Relaxed structures: BaPbTi2O6

Hydrostatic pressure was applied to BaPbTi2O6. The atoms and the lattice relaxed at each pressure.

BaPbTi2O6 (Fm-3m), at 4 GPa, relaxed in PBEsol (Quantum ESPRESSO):
{"group": "Fm-3m", "cell": {"a": 7.846}, "sites": [["Ba", "4a", 0, 0, 0], ["O", "24d", 0, 0.25, 0.25], ["Pb", "4b", 0, 0, 0.5], ["Ti", "8c", 0.25, 0.25, 0.25]]}

BaPbTi2O6 (Fm-3m), at 8 GPa, relaxed in PBEsol (Quantum ESPRESSO):
{"group": "Fm-3m", "cell": {"a": 7.796}, "sites": [["Ba", "4a", 0, 0, 0], ["O", "24d", 0, 0.25, 0.25], ["Pb", "4b", 0, 0, 0.5], ["Ti", "8c", 0.25, 0.25, 0.25]]}

BaPbTi2O6 (Fm-3m), at 12 GPa, relaxed in PBEsol (Quantum ESPRESSO):
{"group": "Fm-3m", "cell": {"a": 7.751}, "sites": [["Ba", "4a", 0, 0, 0], ["O", "24d", 0, 0.25, 0.25], ["Pb", "4b", 0, 0, 0.5], ["Ti", "8c", 0.25, 0.25, 0.25]]}

BaPbTi2O6 (Fm-3m), at 16 GPa, relaxed in PBEsol (Quantum ESPRESSO):
{"group": "Fm-3m", "cell": {"a": 7.709}, "sites": [["Ba", "4a", 0, 0, 0], ["O", "24d", 0, 0.25, 0.25], ["Pb", "4b", 0, 0, 0.5], ["Ti", "8c", 0.25, 0.25, 0.25]]}
